Crystal record: Mn2Fe9Co (P-6m2)

The starting structure is that of MnFe3 (P-6m2), with 1/3 of the Mn replaced by Co in one ordered arrangement.

Method
PBEsol: plane-wave DFT, gave the structure
PET-OMat-S: machine-learned potential, relaxed for itself

Computing times, on virtual CPUs of a shared Intel Xeon (Granite Rapids) server
Method | k-points | One run
PBEsol | 15×15×2 | 56 s on 6 CPUs
r2SCAN | 15×15×2 | 6.6 min on 1 CPU
PET-OMat-S | n/a | under 1 s on 1 CPU
One run is the wall time to compute the 12-atom cell from scratch, at fixed geometry with those k-points, plus any analysis of its bands, orbitals and charges, which differs between methods.

The properties listed below are for a state without spin. Of similar compositions that were left so, about one in seven turned out to have a magnetic state that lies lower, so the missing moment may come from the set-up. The formation energy's elemental references include antiferromagnetic fcc Mn. The density of states is a broadened average over interpolated bands, and can be 20% or more from the value at the Fermi level itself.

Properties
Property | PBEsol | PET-OMat-S
Formation energy (eV/atom) | −0.029 | 0.048
Volume per atom (Å³) | 9.89 | 10.25
Bulk modulus (GPa) | n/a | 171
Density of states within 0.4 eV of E_F (states/eV per atom) | 1.30 | n/a

It has no band gap in PBEsol, and the states at the Fermi level are mainly Fe d. The force field MEAM disagrees on the volume per atom, giving 11.80 Å³.

Stability
At 0 K, PET-OMat-S finds no imaginary vibration at the zone centre.

Structure
data_Mn2Fe9Co
_symmetry_space_group_name_H-M 'P-6m2'
_symmetry_Int_Tables_number 187
_cell_length_a 2.433
_cell_length_b 2.433
_cell_length_c 23.154
_cell_angle_alpha 90
_cell_angle_beta 90
_cell_angle_gamma 120
loop_
_atom_site_label
_atom_site_fract_x
_atom_site_fract_y
_atom_site_fract_z
Mn1 0.6667 0.3333 0.3333
Fe1 0.6667 0.3333 0.166
Fe2 0.3333 0.6667 0.2493
Fe3 0.3333 0.6667 0.0842
Fe4 0.6667 0.3333 0.5
Fe5 0.3333 0.6667 0.4168
Co1 0.6667 0.3333 0